Monoclinic ZrGe2SiSe8 from first principles

This crystal was derived from SnGe2SiO8 (C2/m; itself made from SnO2 by substitution) by replacing Sn by Zr, then replacing O by Se.

How was it computed?
We optimised the atoms and lattice with plane-wave LDA, keeping the symmetry. We then ran r2SCAN on the result.

Computing times, on virtual CPUs of a shared Intel Xeon (Granite Rapids) server
Method | k-points | One run
LDA | 6×6×6 | 3.7 min on 2 CPUs
r2SCAN | 6×6×6 | 2.6 min on 2 CPUs
HSE06 | 3×3×3 | 4.4 min on 2 CPUs
One run is the wall time to compute the 12-atom cell from scratch, at fixed geometry with those k-points, plus any analysis of its bands, orbitals and charges, which differs between methods.

A machine-learned potential finds that this structure, once disturbed, distorts and gains at least 130 meV per atom. The density of states is a broadened average over interpolated bands, and can be 20% or more from the value at the Fermi level itself.

Where are the atoms?
{"space_group": "C2/m (No. 12)", "abc_angstrom": [11.6, 7.765, 5.844], "angles": [90, 90.42, 90], "sites": [["Se", "4i", 0.1452, 0, 0.1673], ["Se", "8j", 0.4325, 0.2271, 0.2564], ["Se", "4i", 0.6898, 0, 0.2886], ["Si", "2d", 0, 0.5, 0.5], ["Ge", "4e", 0.25, 0.25, 0], ["Zr", "2c", 0, 0, 0.5]]}

What does the calculation predict?
Property | Method and value
Formation energy (eV/atom) | LDA gives −0.315
Volume per atom (Å³) | LDA gives 21.93
Density of states within 0.4 eV of E_F (states/eV per atom) | LDA gives 0.36, r2SCAN gives 0.25

It has no band gap in LDA, and the states at the Fermi level are mainly Se p. The machine-learned potential SevenNet-0 has no result, as it relaxes the crystal to another structure.